Pd2Si (P4/nmm)

This crystal was built from Ni2Si (P4/nmm) by replacing Ni by Pd.

Our DFT code relaxed the cell in r2SCAN, with our DFT code's soft PAW datasets, plane waves to 500 eV, Gaussian smearing of 0.1 eV. A copy was also relaxed with PBEsol (our DFT code).

Computing times, on virtual CPUs of a shared Intel Xeon server
Method | k-points | One run
r2SCAN (our DFT code) | 10×10×6 | 75 s on 1 CPU
PBEsol (our DFT code) | 10×10×6 | 50 s on 1 CPU
MN15-L (VASP) | 10×10×6 | not given
r2SCAN+SOC (our DFT code) | 10×10×6 | 4.3 min on 1 CPU
MN12-SX (VASP) | 10×10×6 | not given
HSE06 (our DFT code) | 8×8×5 | 70 s on 4 CPUs
One run is the wall time to compute the 6-atom cell from scratch, at fixed geometry with those k-points, plus any analysis of its bands, orbitals and charges, which differs between methods. MN12-SX (VASP) takes its exact exchange from every second k-point along each axis.

The plasma energy is the unscreened one, from the bands' slopes on the Fermi surface, which was sampled on a fine grid of its own, and not on the k-mesh. It is not the plasmon's energy, which is shifted by transitions between bands. Among metals that have been measured, Drude fits to optical data mostly come within 10% of such values for simple and noble metals. They are up to about 40% lower for transition metals and their compounds, and lower still for strongly correlated ones. The mean over directions is a root mean square. The resistivity is only the part that phonons cause in a perfect, ordered crystal, by the Boltzmann equation with harmonic phonons and no thermal expansion. In tests, half of 74 compounds measured 1.1 to 2 times r2SCAN's value, or 1.2 to 2.1 times PBEsol's, in part from their defects. A quarter measured more, carbides often several times as much, and a few about a third less than was computed. The mean over directions is the inverse of the mean conductivity, and is near a polycrystal's value.

The crystal is tetragonal (P4/nmm). Its primitive cell in extended XYZ format, in Å:
6
Lattice="3.7546 0 0 0 3.7546 0 0 0 6.2121" pbc="T T T"
Si 1.877 0 4.637
Si 0 1.877 1.575
Pd 0 0 0
Pd 1.877 1.877 0
Pd 1.877 0 2.329
Pd 0 1.877 3.883

Formation energy (eV/atom): r2SCAN gives −0.628, PBEsol gives −0.688
Volume per atom (Å³): r2SCAN gives 14.60, PBEsol gives 14.32
Resistivity from phonons at 300 K (mean over directions), in μΩ cm: r2SCAN gives 19.9, PBEsol gives 19.7
Drude plasma energy (mean over directions), in eV: r2SCAN gives 3.59, PBEsol gives 3.39

It has no band gap in r2SCAN. It has none in MN12-SX or HSE06 either.

At 0 K, r2SCAN finds no imaginary vibration in a supercell of 192 atoms.